Relaxed structures: YCo2Ge2

In YCo2Ge2, one Ge atom in 10 was replaced by Si, As or In. All runs used one cell of 25 atoms, in which the atoms and the lattice relaxed.

Si substituting for Ge in YCo2Ge2 (I4/mmm), 1 in 10, relaxed in PBEsol:
{"group": "I4", "cell": {"a": 8.71, "c": 9.983}, "sites": [["Co", "4b", 0, 0.5, 0.3505], ["Co", "8c", 0.0987, 0.8025, 0.8535], ["Co", "8c", 0.0993, 0.8011, 0.3487], ["Ge", "2a", 0, 0, 0.2213], ["Ge", "8c", 0.0997, 0.2993, 0.7285], ["Ge", "8c", 0.0998, 0.2992, 0.4724], ["Si", "2a", 0, 0, 0.9676], ["Y", "2a", 0, 0, 0.6013], ["Y", "8c", 0.0996, 0.2991, 0.0991]]}

Si substituting for Ge in YCo2Ge2 (I4/mmm), 1 in 10, relaxed in r2SCAN:
{"group": "I4", "cell": {"a": 8.756, "c": 10.05}, "sites": [["Co", "4b", 0, 0.5, 0.3504], ["Co", "8c", 0.0986, 0.8028, 0.8535], ["Co", "8c", 0.0994, 0.8009, 0.3488], ["Ge", "2a", 0, 0, 0.2223], ["Ge", "8c", 0.0997, 0.2993, 0.7292], ["Ge", "8c", 0.0999, 0.2992, 0.4716], ["Si", "2a", 0, 0, 0.9669], ["Y", "2a", 0, 0, 0.6012], ["Y", "8c", 0.0995, 0.299, 0.099]]}

As substituting for Ge in YCo2Ge2 (I4/mmm), 1 in 10, relaxed in PBEsol:
{"group": "I4", "cell": {"a": 8.718, "c": 10.022}, "sites": [["As", "2a", 0, 0, 0.973], ["Co", "4b", 0, 0.5, 0.3496], ["Co", "8c", 0.0994, 0.8019, 0.8506], ["Co", "8c", 0.1009, 0.7989, 0.3499], ["Ge", "2a", 0, 0, 0.2314], ["Ge", "8c", 0.0994, 0.3001, 0.7267], ["Ge", "8c", 0.0997, 0.3002, 0.4721], ["Y", "2a", 0, 0, 0.5988], ["Y", "8c", 0.1, 0.2995, 0.1]]}

As substituting for Ge in YCo2Ge2 (I4/mmm), 1 in 10, relaxed in r2SCAN:
{"group": "I4", "cell": {"a": 8.763, "c": 10.096}, "sites": [["As", "2a", 0, 0, 0.9724], ["Co", "4b", 0, 0.5, 0.3496], ["Co", "8c", 0.0993, 0.8019, 0.8502], ["Co", "8c", 0.1009, 0.7989, 0.3501], ["Ge", "2a", 0, 0, 0.2327], ["Ge", "8c", 0.0996, 0.3003, 0.7273], ["Ge", "8c", 0.0998, 0.3003, 0.4715], ["Y", "2a", 0, 0, 0.5986], ["Y", "8c", 0.1, 0.2995, 0.1002]]}

In substituting for Ge in YCo2Ge2 (I4/mmm), 1 in 10, relaxed in PBEsol:
{"group": "I4", "cell": {"a": 8.789, "c": 10.098}, "sites": [["Co", "4b", 0, 0.5, 0.3498], ["Co", "8c", 0.0999, 0.7994, 0.3535], ["Co", "8c", 0.1041, 0.7908, 0.8402], ["Ge", "2a", 0, 0, 0.2366], ["Ge", "8c", 0.1011, 0.3015, 0.4725], ["Ge", "8c", 0.1022, 0.3026, 0.7275], ["In", "2a", 0, 0, 0.9762], ["Y", "2a", 0, 0, 0.6014], ["Y", "8c", 0.1015, 0.3049, 0.1029]]}

In substituting for Ge in YCo2Ge2 (I4/mmm), 1 in 10, relaxed in r2SCAN:
{"group": "I4", "cell": {"a": 8.844, "c": 10.157}, "sites": [["Co", "4b", 0, 0.5, 0.3497], ["Co", "8c", 0.0999, 0.7998, 0.3532], ["Co", "8c", 0.1044, 0.7903, 0.8406], ["Ge", "2a", 0, 0, 0.2366], ["Ge", "8c", 0.1007, 0.3013, 0.4716], ["Ge", "8c", 0.102, 0.3022, 0.7286], ["In", "2a", 0, 0, 0.975], ["Y", "2a", 0, 0, 0.6018], ["Y", "8c", 0.1015, 0.305, 0.1029]]}
